Tetragonal MgLaScO4 from first principles

The starting structure is that of MgLa2O4 (I4/mmm), with 1/2 of the La replaced by Sc in one ordered arrangement.

We optimised the atoms and lattice with plane-wave PBEsol in VASP, keeping the symmetry. We then ran SCAN (VASP) on the result. For comparison we relaxed it with the machine-learned potential SevenNet-l3i5.

Computing times, on virtual CPUs of a shared server
Method | k-points | One run
PBEsol (VASP) | 7×7×7 | 1.8 min on 1 CPU
SCAN (VASP) | 7×7×7 | 3.8 min on 1 CPU
SevenNet-l3i5 | n/a | under 1 s on 1 CPU
One run is the wall time to compute the 7-atom cell from scratch, at fixed geometry with those k-points, plus any analysis of its bands, orbitals and charges, which differs between methods.

A machine-learned potential finds that this structure, once disturbed, distorts and gains at least 182 meV per atom.

Property | Method and value
Band gap (eV) | PBEsol gives 2.73, SCAN gives 3.23
Formation energy (eV/atom) | PBEsol gives −3.071, SevenNet-l3i5 gives −2.958
Volume per atom (Å³) | PBEsol gives 12.11, SevenNet-l3i5 gives 12.61
Harmonic-mean electron mass (m_e) | PBEsol gives 0.632, SCAN gives 0.644

In PBEsol the gap is indirect; the valence edge is mainly O p; the conduction edge is mainly Sc d and La d.

At 0 K, SevenNet-l3i5 finds it unstable, with imaginary vibration at the zone centre (down to 215i cm⁻¹).

data_MgLaScO4
_symmetry_space_group_name_H-M 'I4mm'
_symmetry_Int_Tables_number 107
_cell_length_a 3.804
_cell_length_b 3.804
_cell_length_c 11.715
_cell_angle_alpha 90
_cell_angle_beta 90
_cell_angle_gamma 90
loop_
_atom_site_label
_atom_site_fract_x
_atom_site_fract_y
_atom_site_fract_z
O1 0 0.5 0.0095
O2 0 0 0.1771
O3 0 0 0.8034
Mg1 0 0 0.0098
Sc1 0 0 0.6317
La1 0 0 0.359

Mg has 6 O at 1.90 to 2.42 Å.